Relaxed structures: K2LaO6I

One point defect at a time was put into K2LaO6I: O vacancy; I vacancy; I interstitial. The perfect cell has 40 atoms. Its lattice was held, and the atoms relaxed.

K2LaO6I (Fm-3m), relaxed in PBEsol (our DFT code):
{"group": "Fm-3m", "cell": {"a": 8.473}, "sites": [["I", "4b", 0, 0, 0.5], ["K", "8c", 0.25, 0.25, 0.25], ["La", "4a", 0, 0, 0], ["O", "24e", 0, 0, 0.2763]]}

K2LaO6I (Fm-3m), relaxed in N12 (VASP):
{"group": "Fm-3m", "cell": {"a": 8.455}, "sites": [["I", "4b", 0, 0, 0.5], ["K", "8c", 0.25, 0.25, 0.25], ["La", "4a", 0, 0, 0], ["O", "24e", 0, 0, 0.2771]]}

A neutral O vacancy in K2LaO6I (Fm-3m), 40-atom cell, relaxed in r2SCAN (our DFT code):
{"group": "P4mm", "cell": {"a": 8.495, "c": 8.495}, "sites": [["I", "1a", 0, 0, 0.5003], ["I", "1b", 0.5, 0.5, 0.5146], ["I", "2c", 0, 0.5, 0.9967], ["K", "4d", 0.2424, 0.2424, 0.7476], ["K", "4d", 0.2497, 0.2497, 0.2573], ["La", "1a", 0, 0, 0.0026], ["La", "1b", 0.5, 0.5, 0.0233], ["La", "2c", 0, 0.5, 0.498], ["O", "1a", 0, 0, 0.2782], ["O", "1a", 0, 0, 0.723], ["O", "1b", 0.5, 0.5, 0.2858], ["O", "2c", 0, 0.5, 0.2166], ["O", "2c", 0, 0.5, 0.7767], ["O", "4e", 0, 0.2206, 0.5005], ["O", "4e", 0, 0.2783, 0.997], ["O", "4f", 0.2242, 0.5, 0.9942], ["O", "4f", 0.2706, 0.5, 0.4965]]}

A neutral O vacancy in K2LaO6I (Fm-3m), 40-atom cell, relaxed in PBEsol (our DFT code):
{"group": "P4mm", "cell": {"a": 8.473, "c": 8.473}, "sites": [["I", "1a", 0, 0, 0.5005], ["I", "1b", 0.5, 0.5, 0.5139], ["I", "2c", 0, 0.5, 0.9968], ["K", "4d", 0.2417, 0.2417, 0.7477], ["K", "4d", 0.2499, 0.2499, 0.258], ["La", "1a", 0, 0, 0.0029], ["La", "1b", 0.5, 0.5, 0.0225], ["La", "2c", 0, 0.5, 0.4982], ["O", "1a", 0, 0, 0.2765], ["O", "1a", 0, 0, 0.7252], ["O", "1b", 0.5, 0.5, 0.2833], ["O", "2c", 0, 0.5, 0.2186], ["O", "2c", 0, 0.5, 0.7748], ["O", "4e", 0, 0.2225, 0.5008], ["O", "4e", 0, 0.2763, 0.997], ["O", "4f", 0.2263, 0.5, 0.9939], ["O", "4f", 0.2688, 0.5, 0.4962]]}

A neutral O vacancy in K2LaO6I (Fm-3m), 40-atom cell, relaxed in N12 (VASP):
{"group": "P4mm", "cell": {"a": 8.455, "c": 8.455}, "sites": [["I", "1a", 0, 0, 0.4996], ["I", "1b", 0.5, 0.5, 0.5132], ["I", "2c", 0, 0.5, 0.9968], ["K", "4d", 0.2419, 0.2419, 0.7478], ["K", "4d", 0.2494, 0.2494, 0.2588], ["La", "1a", 0, 0, 0.0019], ["La", "1b", 0.5, 0.5, 0.0237], ["La", "2c", 0, 0.5, 0.4982], ["O", "1a", 0, 0, 0.2763], ["O", "1a", 0, 0, 0.7234], ["O", "1b", 0.5, 0.5, 0.2845], ["O", "2c", 0, 0.5, 0.2174], ["O", "2c", 0, 0.5, 0.7758], ["O", "4e", 0, 0.2217, 0.4999], ["O", "4e", 0, 0.2771, 0.9968], ["O", "4f", 0.2257, 0.5, 0.9941], ["O", "4f", 0.2692, 0.5, 0.497]]}

A neutral I vacancy in K2LaO6I (Fm-3m), 40-atom cell, spin-polarized, relaxed in r2SCAN (our DFT code):
{"group": "Pm-3m", "cell": {"a": 8.495}, "sites": [["I", "3d", 0, 0, 0.5], ["K", "8g", 0.2577, 0.2577, 0.2577], ["La", "1a", 0, 0, 0], ["La", "3c", 0, 0.5, 0.5], ["O", "6e", 0, 0, 0.2783], ["O", "6f", 0.2267, 0.5, 0.5], ["O", "12h", 0, 0.2194, 0.5]]}

A neutral I vacancy in K2LaO6I (Fm-3m), 40-atom cell, spin-polarized, relaxed in PBEsol (our DFT code):
{"group": "Pm-3m", "cell": {"a": 8.473}, "sites": [["I", "3d", 0, 0, 0.5], ["K", "8g", 0.2593, 0.2593, 0.2593], ["La", "1a", 0, 0, 0], ["La", "3c", 0, 0.5, 0.5], ["O", "6e", 0, 0, 0.2764], ["O", "6f", 0.2269, 0.5, 0.5], ["O", "12h", 0, 0.2215, 0.5]]}

A neutral I vacancy in K2LaO6I (Fm-3m), 40-atom cell, spin-polarized, relaxed in N12 (VASP):
{"group": "Pm-3m", "cell": {"a": 8.455}, "sites": [["I", "3d", 0, 0, 0.5], ["K", "8g", 0.2596, 0.2596, 0.2596], ["La", "1a", 0, 0, 0], ["La", "3c", 0, 0.5, 0.5], ["O", "6e", 0, 0, 0.2772], ["O", "6f", 0.2272, 0.5, 0.5], ["O", "12h", 0, 0.2204, 0.5]]}

A neutral I interstitial in K2LaO6I (Fm-3m), 40-atom cell, relaxed in r2SCAN (our DFT code):
{"group": "P2/m", "cell": {"a": 8.495, "b": 8.495, "c": 8.495, "beta": 90.0}, "sites": [["I", "1f", 0, 0.5, 0.5], ["I", "2m", 0.2497, 0, 0.7525], ["I", "2n", 0.2709, 0.5, 0.2252], ["K", "2i", 0, 0.2324, 0], ["K", "2j", 0.5, 0.2359, 0], ["K", "2k", 0, 0.1663, 0.5], ["K", "2l", 0.5, 0.2548, 0.5], ["La", "2m", 0.2592, 0, 0.2456], ["La", "2n", 0.2421, 0.5, 0.7631], ["O", "2m", 0.0242, 0, 0.7549], ["O", "2m", 0.2492, 0, 0.974], ["O", "2m", 0.2559, 0, 0.5274], ["O", "2m", 0.4707, 0, 0.7548], ["O", "2n", 0.0537, 0.5, 0.1683], ["O", "2n", 0.2448, 0.5, 0.4601], ["O", "2n", 0.3251, 0.5, 0.014], ["O", "2n", 0.4884, 0.5, 0.2793], ["O", "4o", 0.2444, 0.2231, 0.7501], ["O", "4o", 0.2651, 0.2747, 0.2365]]}

A neutral I interstitial in K2LaO6I (Fm-3m), 40-atom cell, relaxed in PBEsol (our DFT code):
{"group": "P2/m", "cell": {"a": 8.473, "b": 8.473, "c": 8.473, "beta": 90.0}, "sites": [["I", "1f", 0, 0.5, 0.5], ["I", "2m", 0.2492, 0, 0.752], ["I", "2n", 0.2703, 0.5, 0.2253], ["K", "2i", 0, 0.2328, 0], ["K", "2j", 0.5, 0.2367, 0], ["K", "2k", 0, 0.1669, 0.5], ["K", "2l", 0.5, 0.2549, 0.5], ["La", "2m", 0.2589, 0, 0.2455], ["La", "2n", 0.2415, 0.5, 0.7614], ["O", "2m", 0.0217, 0, 0.7544], ["O", "2m", 0.2488, 0, 0.9755], ["O", "2m", 0.2554, 0, 0.5249], ["O", "2m", 0.4723, 0, 0.7545], ["O", "2n", 0.0505, 0.5, 0.1697], ["O", "2n", 0.2458, 0.5, 0.4617], ["O", "2n", 0.3236, 0.5, 0.0119], ["O", "2n", 0.49, 0.5, 0.2789], ["O", "4o", 0.2436, 0.2252, 0.7494], ["O", "4o", 0.2646, 0.2729, 0.2365]]}

A neutral I interstitial in K2LaO6I (Fm-3m), 40-atom cell, relaxed in N12 (VASP):
{"group": "P2/m", "cell": {"a": 8.455, "b": 8.455, "c": 8.455, "beta": 90.0}, "sites": [["I", "1f", 0, 0.5, 0.5], ["I", "2m", 0.2497, 0, 0.7526], ["I", "2n", 0.2697, 0.5, 0.2254], ["K", "2i", 0, 0.2336, 0], ["K", "2j", 0.5, 0.2374, 0], ["K", "2k", 0, 0.1671, 0.5], ["K", "2l", 0.5, 0.2552, 0.5], ["La", "2m", 0.2591, 0, 0.2456], ["La", "2n", 0.243, 0.5, 0.7616], ["O", "2m", 0.0229, 0, 0.7545], ["O", "2m", 0.2493, 0, 0.9753], ["O", "2m", 0.2553, 0, 0.5262], ["O", "2m", 0.472, 0, 0.7547], ["O", "2n", 0.0506, 0.5, 0.1709], ["O", "2n", 0.2438, 0.5, 0.4609], ["O", "2n", 0.321, 0.5, 0.0126], ["O", "2n", 0.4886, 0.5, 0.2778], ["O", "4o", 0.2445, 0.2244, 0.75], ["O", "4o", 0.2646, 0.2736, 0.2364]]}
